RbNaAuAs (Ama2)

RbNaAuAs was modelled from RbKAuBi (Ama2) by replacing K by Na, then replacing Bi by As.

The geometry is from r2SCAN (our DFT code, 500 eV cutoff) under symmetry constraints. Single-point runs followed with the hybrid HSE06 (VASP). Values from PBEsol (our DFT code) and the machine-learned potential PET-OMAD-S follow a separate relaxation.

Computing times, on virtual CPUs of a shared AMD EPYC server
Method | k-points | One run
r2SCAN (our DFT code) | 4×4×4 | 48 s on 1 CPU
PBEsol (our DFT code) | 4×4×4 | 30 s on 1 CPU
r2SCAN+D4 (our DFT code) | 4×4×4 | 23 s on 1 CPU
HSE06 (VASP) | 2×2×2 | not given
PET-OMAD-S | n/a | under 1 s on 1 CPU
One run is the wall time to compute the 8-atom cell from scratch, at fixed geometry with those k-points, plus any analysis of its bands, orbitals and charges, which differs between methods.

A machine-learned potential finds that this structure, once disturbed, distorts and gains at least 26 meV per atom.

data_RbNaAuAs
_symmetry_space_group_name_H-M 'Ama2'
_symmetry_Int_Tables_number 40
_cell_length_a 6.303
_cell_length_b 7.479
_cell_length_c 9.72
_cell_angle_alpha 90
_cell_angle_beta 90
_cell_angle_gamma 90
loop_
_atom_site_label
_atom_site_fract_x
_atom_site_fract_y
_atom_site_fract_z
Na1 0.25 0.341 0.1525
Rb1 0.75 0.1572 0.0014
Au1 0 0 0.3194
As1 0.25 0.2427 0.8409

At 0 K, r2SCAN finds no imaginary vibration at the zone centre, though PBEsol finds almost no stiffness against one strain.

Property | r2SCAN | HSE06 | PBEsol | PET-OMAD-S
Band gap (eV) | 1.23 | 1.53 | 0.92 | n/a
Formation energy (eV/atom) | −0.536 | n/a | −0.405 | −0.402
Volume per atom (Å³) | 28.64 | n/a | 27.77 | 27.61
Mean static permittivity | 19.4 | n/a | n/a | n/a
Harmonic-mean electron mass (m_e) | 0.410 | n/a | 0.331 | n/a
Harmonic-mean hole mass (m_e) | 0.79 | n/a | 0.69 | n/a

In r2SCAN the gap is indirect; the valence edge is mainly As p; the conduction edge is mainly Rb s and Na s.